Relaxed structures: ScZnGa5

One point defect at a time was put into ScZnGa5: Ga-on-Zn antisite; Ga vacancy (12-fold site); Ga interstitial. The perfect cell has 28 atoms. Its lattice was held, and the atoms relaxed.

ScZnGa5 (P4/mmm), relaxed in PBEsol:
{"group": "P4/mmm", "cell": {"a": 4.322, "c": 6.508}, "sites": [["Ga", "1c", 0.5, 0.5, 0], ["Ga", "4i", 0, 0.5, 0.2874], ["Sc", "1a", 0, 0, 0], ["Zn", "1b", 0, 0, 0.5]]}

A neutral Ga-on-Zn antisite in ScZnGa5 (P4/mmm), 28-atom cell, relaxed in r2SCAN:
{"group": "I4/mmm", "cell": {"a": 8.701, "c": 13.044}, "sites": [["Ga", "2a", 0, 0, 0], ["Ga", "8f", 0.25, 0.25, 0.25], ["Ga", "16n", 0, 0.2497, 0.3944], ["Ga", "16n", 0, 0.2525, 0.1069], ["Sc", "4d", 0, 0.5, 0.25], ["Sc", "4e", 0, 0, 0.25], ["Zn", "2b", 0, 0, 0.5], ["Zn", "4c", 0, 0.5, 0]]}

A neutral Ga-on-Zn antisite in ScZnGa5 (P4/mmm), 28-atom cell, relaxed in PBEsol:
{"group": "I4/mmm", "cell": {"a": 8.643, "c": 13.016}, "sites": [["Ga", "2a", 0, 0, 0], ["Ga", "8f", 0.25, 0.25, 0.25], ["Ga", "16n", 0, 0.2499, 0.3939], ["Ga", "16n", 0, 0.2525, 0.1075], ["Sc", "4d", 0, 0.5, 0.25], ["Sc", "4e", 0, 0, 0.2502], ["Zn", "2b", 0, 0, 0.5], ["Zn", "4c", 0, 0.5, 0]]}

A neutral Ga vacancy (12-fold site) in ScZnGa5 (P4/mmm), 28-atom cell, relaxed in r2SCAN:
{"group": "I4/mmm", "cell": {"a": 8.701, "c": 13.044}, "sites": [["Ga", "2b", 0, 0, 0.5], ["Ga", "4c", 0, 0.5, 0], ["Ga", "16n", 0, 0.2243, 0.1366], ["Ga", "16n", 0, 0.2556, 0.352], ["Sc", "8h", 0.2412, 0.2412, 0.5], ["Zn", "8f", 0.25, 0.25, 0.25]]}

A neutral Ga vacancy (12-fold site) in ScZnGa5 (P4/mmm), 28-atom cell, relaxed in PBEsol:
{"group": "I4/mmm", "cell": {"a": 8.643, "c": 13.016}, "sites": [["Ga", "2a", 0, 0, 0], ["Ga", "4c", 0, 0.5, 0], ["Ga", "16n", 0, 0.2253, 0.3656], ["Ga", "16n", 0, 0.2559, 0.1484], ["Sc", "8h", 0.2393, 0.2393, 0], ["Zn", "8f", 0.25, 0.25, 0.25]]}

A neutral Ga interstitial in ScZnGa5 (P4/mmm), 28-atom cell, relaxed in r2SCAN (doubtful: the result may have an error that comes from the set-up or the analysis):
{"group": "I4mm", "cell": {"a": 8.701, "c": 13.044}, "sites": [["Ga", "2a", 0, 0, 0.2625], ["Ga", "2a", 0, 0, 0.5934], ["Ga", "2a", 0, 0, 0.7868], ["Ga", "4b", 0, 0.5, 0.2924], ["Ga", "8d", 0, 0.2377, 0.113], ["Ga", "8d", 0, 0.2384, 0.9103], ["Ga", "8d", 0, 0.2437, 0.4062], ["Ga", "8d", 0, 0.3341, 0.6143], ["Sc", "8c", 0.249, 0.249, 0.7593], ["Zn", "8c", 0.2425, 0.2425, 0.5149]]}

A neutral Ga interstitial in ScZnGa5 (P4/mmm), 28-atom cell, relaxed in PBEsol (doubtful: the result may have an error that comes from the set-up or the analysis):
{"group": "I4mm", "cell": {"a": 8.643, "c": 13.016}, "sites": [["Ga", "2a", 0, 0, 0.2681], ["Ga", "2a", 0, 0, 0.5763], ["Ga", "2a", 0, 0, 0.7746], ["Ga", "4b", 0, 0.5, 0.2898], ["Ga", "8d", 0, 0.2346, 0.1164], ["Ga", "8d", 0, 0.2378, 0.9101], ["Ga", "8d", 0, 0.2473, 0.4067], ["Ga", "8d", 0, 0.3301, 0.6157], ["Sc", "8c", 0.248, 0.248, 0.7608], ["Zn", "8c", 0.2442, 0.2442, 0.5156]]}
